Relaxed structures: MgCd4S2Te3

In MgCd4S2Te3, every Mg atom was replaced by Zn or Sn. Each began in the structure of MgCd4S2Te3, and the atoms and the lattice relaxed within its symmetry.

MgCd4S2Te3 (R3m), relaxed in LDA (VASP):
{"group": "R3m", "cell": {"a": 4.345, "c": 53.259}, "sites": [["Cd", "3a", 0, 0, 0.0056], ["Cd", "3a", 0, 0, 0.1941], ["Cd", "3a", 0, 0, 0.3982], ["Cd", "3a", 0, 0, 0.6], ["Mg", "3a", 0, 0, 0.8031], ["S", "3a", 0, 0, 0.0523], ["S", "3a", 0, 0, 0.8484], ["Te", "3a", 0, 0, 0.2463], ["Te", "3a", 0, 0, 0.4503], ["Te", "3a", 0, 0, 0.6517]]}

MgCd4S2Te3 (R3m), relaxed in PBEsol+D3(BJ) (SIESTA):
{"group": "R3m", "cell": {"a": 4.347, "c": 53.401}, "sites": [["Cd", "3a", 0, 0, 0.0059], ["Cd", "3a", 0, 0, 0.1939], ["Cd", "3a", 0, 0, 0.3979], ["Cd", "3a", 0, 0, 0.6001], ["Mg", "3a", 0, 0, 0.8031], ["S", "3a", 0, 0, 0.0526], ["S", "3a", 0, 0, 0.8486], ["Te", "3a", 0, 0, 0.2461], ["Te", "3a", 0, 0, 0.4501], ["Te", "3a", 0, 0, 0.6517]]}

ZnCd4S2Te3 (R3m), relaxed in HSE06 (our DFT code):
{"group": "R3m", "cell": {"a": 4.385, "c": 53.905}, "sites": [["Cd", "3a", 0, 0, 0.4004], ["Cd", "3a", 0, 0, 0.5998], ["Cd", "3a", 0, 0, 0.8075], ["Cd", "3a", 0, 0, 0.9937], ["S", "3a", 0, 0, 0.1541], ["S", "3a", 0, 0, 0.9466], ["Te", "3a", 0, 0, 0.3482], ["Te", "3a", 0, 0, 0.5472], ["Te", "3a", 0, 0, 0.7549], ["Zn", "3a", 0, 0, 0.1976]]}

SnCd4S2Te3 (R3m), unstable to distortion according to a learned potential, relaxed in HSE06 (our DFT code):
{"group": "R3m", "cell": {"a": 4.409, "c": 58.016}, "sites": [["Cd", "3a", 0, 0, 0.0037], ["Cd", "3a", 0, 0, 0.2008], ["Cd", "3a", 0, 0, 0.3921], ["Cd", "3a", 0, 0, 0.6023], ["S", "3a", 0, 0, 0.0481], ["S", "3a", 0, 0, 0.8554], ["Sn", "3a", 0, 0, 0.8037], ["Te", "3a", 0, 0, 0.2502], ["Te", "3a", 0, 0, 0.4422], ["Te", "3a", 0, 0, 0.6515]]}

SnCd4S2Te3 (R3m), unstable to distortion according to a learned potential, relaxed in PBEsol (our DFT code):
{"group": "R3m", "cell": {"a": 4.361, "c": 57.271}, "sites": [["Cd", "3a", 0, 0, 0.0039], ["Cd", "3a", 0, 0, 0.2006], ["Cd", "3a", 0, 0, 0.3921], ["Cd", "3a", 0, 0, 0.6024], ["S", "3a", 0, 0, 0.0483], ["S", "3a", 0, 0, 0.8553], ["Sn", "3a", 0, 0, 0.8041], ["Te", "3a", 0, 0, 0.2499], ["Te", "3a", 0, 0, 0.4421], ["Te", "3a", 0, 0, 0.6513]]}

SnCd4S2Te3 (R3m), unstable to distortion according to a learned potential, relaxed in r2SCAN (our DFT code):
{"group": "R3m", "cell": {"a": 4.405, "c": 57.916}, "sites": [["Cd", "3a", 0, 0, 0.3976], ["Cd", "3a", 0, 0, 0.608], ["Cd", "3a", 0, 0, 0.7993], ["Cd", "3a", 0, 0, 0.9961], ["S", "3a", 0, 0, 0.1446], ["S", "3a", 0, 0, 0.9518], ["Sn", "3a", 0, 0, 0.1962], ["Te", "3a", 0, 0, 0.3485], ["Te", "3a", 0, 0, 0.558], ["Te", "3a", 0, 0, 0.7499]]}

SnCd4S2Te3 (R3m), unstable to distortion according to a learned potential, relaxed in LDA (VASP):
{"group": "R3m", "cell": {"a": 4.319, "c": 56.73}, "sites": [["Cd", "3a", 0, 0, 0.3976], ["Cd", "3a", 0, 0, 0.608], ["Cd", "3a", 0, 0, 0.7994], ["Cd", "3a", 0, 0, 0.9961], ["S", "3a", 0, 0, 0.1446], ["S", "3a", 0, 0, 0.9517], ["Sn", "3a", 0, 0, 0.1956], ["Te", "3a", 0, 0, 0.3488], ["Te", "3a", 0, 0, 0.5581], ["Te", "3a", 0, 0, 0.7502]]}

SnCd4S2Te3 (R3m), unstable to distortion according to a learned potential, relaxed in PBEsol+D3(BJ) (SIESTA):
{"group": "R3m", "cell": {"a": 4.323, "c": 57.104}, "sites": [["Cd", "3a", 0, 0, 0.3973], ["Cd", "3a", 0, 0, 0.6086], ["Cd", "3a", 0, 0, 0.7992], ["Cd", "3a", 0, 0, 0.9958], ["S", "3a", 0, 0, 0.1442], ["S", "3a", 0, 0, 0.9517], ["Sn", "3a", 0, 0, 0.1958], ["Te", "3a", 0, 0, 0.3487], ["Te", "3a", 0, 0, 0.5587], ["Te", "3a", 0, 0, 0.75]]}
